Relaxed structures: MoCo2Al

Films of MoCo2Al with (110) faces were cut to different thicknesses. Each has the bulk's composition, and bare surfaces. The in-plane lattice was held at the bulk's, and all atoms relaxed.

The (110) surface of MoCo2Al (P4/mmm), 3.8 Å film, relaxed in r2SCAN:
8
Lattice="6.5627 0 0 0 3.8154 0 0 0 14.9017" pbc="T T F"
Al 3.281 0 6.332
Mo 0 0 6.594
Co 1.77 1.908 6.637
Co 4.793 1.908 6.637
Co 1.77 0 8.265
Co 4.793 0 8.265
Mo 0 1.908 8.307
Al 3.281 1.908 8.569

The (110) surface of MoCo2Al (P4/mmm), 3.8 Å film, relaxed in PBEsol:
8
Lattice="6.5574 0 0 0 3.8035 0 0 0 14.9017" pbc="T T F"
Al 3.279 0 6.329
Mo 0 0 6.594
Co 1.752 1.902 6.641
Co 4.806 1.902 6.641
Co 1.752 0 8.261
Co 4.806 0 8.261
Mo 0 1.902 8.307
Al 3.279 1.902 8.572

The (110) surface of MoCo2Al (P4/mmm), 5.7 Å film, relaxed in r2SCAN:
12
Lattice="6.5627 0 0 0 3.8154 0 0 0 16.8034" pbc="T T F"
Al 3.281 0 6.314
Mo 0 0 6.549
Co 1.722 1.908 6.602
Co 4.841 1.908 6.602
Co 1.747 0 8.402
Co 4.815 0 8.402
Mo 0 1.908 8.402
Al 3.281 1.908 8.402
Co 1.722 1.908 10.201
Co 4.841 1.908 10.201
Mo 0 0 10.254
Al 3.281 0 10.489

The (110) surface of MoCo2Al (P4/mmm), 5.7 Å film, relaxed in PBEsol:
12
Lattice="6.5574 0 0 0 3.8035 0 0 0 16.8034" pbc="T T F"
Al 3.279 0 6.307
Mo 0 0 6.552
Co 1.705 1.902 6.61
Co 4.852 1.902 6.61
Co 1.725 0 8.402
Co 4.832 0 8.402
Mo 0 1.902 8.402
Al 3.279 1.902 8.402
Co 1.705 1.902 10.193
Co 4.852 1.902 10.193
Mo 0 0 10.251
Al 3.279 0 10.496

The (110) surface of MoCo2Al (P4/mmm), 7.6 Å film, relaxed in r2SCAN:
16
Lattice="6.5627 0 0 0 3.8154 0 0 0 18.7051" pbc="T T F"
Al 3.281 0 6.292
Mo 0 0 6.629
Co 1.721 1.908 6.58
Co 4.842 1.908 6.58
Co 1.792 0 8.385
Co 4.77 0 8.385
Mo 0 1.908 8.416
Al 3.281 1.908 8.357
Mo 0 0 10.289
Al 3.281 0 10.348
Co 1.792 1.908 10.32
Co 4.77 1.908 10.32
Co 1.721 0 12.126
Co 4.842 0 12.126
Mo 0 1.908 12.077
Al 3.281 1.908 12.413

The (110) surface of MoCo2Al (P4/mmm), 7.6 Å film, relaxed in PBEsol:
16
Lattice="6.5574 0 0 0 3.8035 0 0 0 18.7051" pbc="T T F"
Al 3.279 0 6.284
Mo 0 0 6.635
Co 1.694 1.902 6.587
Co 4.864 1.902 6.587
Co 1.774 0 8.385
Co 4.783 0 8.385
Mo 0 1.902 8.43
Al 3.279 1.902 8.354
Mo 0 0 10.275
Co 1.774 1.902 10.32
Co 4.783 1.902 10.32
Al 3.279 0 10.352
Co 1.694 0 12.118
Co 4.864 0 12.118
Mo 0 1.902 12.07
Al 3.279 1.902 12.422

The (110) surface of MoCo2Al (P4/mmm), 9.5 Å film, relaxed in r2SCAN:
20
Lattice="6.5627 0 0 0 3.8154 0 0 0 20.6068" pbc="T T F"
Al 3.281 0 6.291
Mo 0 0 6.603
Co 1.717 1.908 6.587
Co 4.845 1.908 6.587
Co 1.772 0 8.382
Co 4.791 0 8.382
Mo 0 1.908 8.41
Al 3.281 1.908 8.354
Mo 0 0 10.303
Al 3.281 0 10.303
Co 1.785 1.908 10.303
Co 4.777 1.908 10.303
Co 1.772 0 12.224
Co 4.791 0 12.224
Mo 0 1.908 12.197
Al 3.281 1.908 12.253
Mo 0 0 14.004
Co 1.717 1.908 14.02
Co 4.845 1.908 14.02
Al 3.281 0 14.315

The (110) surface of MoCo2Al (P4/mmm), 9.5 Å film, relaxed in PBEsol:
20
Lattice="6.5574 0 0 0 3.8035 0 0 0 20.6068" pbc="T T F"
Al 3.279 0 6.287
Mo 0 0 6.617
Co 1.69 1.902 6.596
Co 4.867 1.902 6.596
Al 3.279 1.902 8.35
Co 1.752 0 8.384
Co 4.805 0 8.384
Mo 0 1.902 8.428
Mo 0 0 10.303
Al 3.279 0 10.303
Co 1.774 1.902 10.303
Co 4.784 1.902 10.303
Co 1.752 0 12.223
Co 4.805 0 12.223
Mo 0 1.902 12.179
Al 3.279 1.902 12.257
Mo 0 0 13.99
Co 1.69 1.902 14.011
Co 4.867 1.902 14.011
Al 3.279 0 14.32
